Relaxed structures: ZrTi5N6

In ZrTi5N6, every Ti atom was replaced by Sc or Nb. Each began in the structure of ZrTi5N6, and the atoms and the lattice relaxed within its symmetry.

ZrTi5N6 (C2/m), relaxed in SCAN (VASP):
{"group": "C2/m", "cell": {"a": 5.265, "b": 9.128, "c": 5.27, "beta": 109.52}, "sites": [["N", "4i", 0.2428, 0.5, 0.2552], ["N", "8j", 0.2436, 0.3293, 0.7437], ["Ti", "2d", 0, 0.5, 0.5], ["Ti", "4g", 0, 0.3319, 0], ["Ti", "4h", 0, 0.1693, 0.5], ["Zr", "2a", 0, 0, 0]]}

ZrSc5N6 (C2/m), relaxed in SCAN (VASP):
{"group": "C2/m", "cell": {"a": 5.523, "b": 9.569, "c": 5.523, "beta": 109.46}, "sites": [["N", "4i", 0.2482, 0, 0.7513], ["N", "8j", 0.2488, 0.1657, 0.2491], ["Sc", "2d", 0, 0.5, 0.5], ["Sc", "4g", 0, 0.3339, 0], ["Sc", "4h", 0, 0.1679, 0.5], ["Zr", "2a", 0, 0, 0]]}

ZrNb5N6 (C2/m), unstable to distortion according to a learned potential, relaxed in PBE (VASP):
{"group": "C2/m", "cell": {"a": 5.516, "b": 9.315, "c": 5.426, "beta": 108.34}, "sites": [["N", "4i", 0.2304, 0, 0.7264], ["N", "8j", 0.2423, 0.1701, 0.2418], ["Nb", "2d", 0, 0.5, 0.5], ["Nb", "4g", 0, 0.3495, 0], ["Nb", "4h", 0, 0.1814, 0.5], ["Zr", "2a", 0, 0, 0]]}

ZrSc5N6 (C2/m), held on the lattice of ZrTi5N6, relaxed in PBE (VASP):
{"group": "C2/m", "cell": {"a": 5.288, "b": 9.161, "c": 5.287, "beta": 109.51}, "sites": [["N", "4i", 0.2499, 0.5, 0.2503], ["N", "8j", 0.2498, 0.3332, 0.7497], ["Sc", "2d", 0, 0.5, 0.5], ["Sc", "4g", 0, 0.3335, 0], ["Sc", "4h", 0, 0.1676, 0.5], ["Zr", "2a", 0, 0, 0]]}
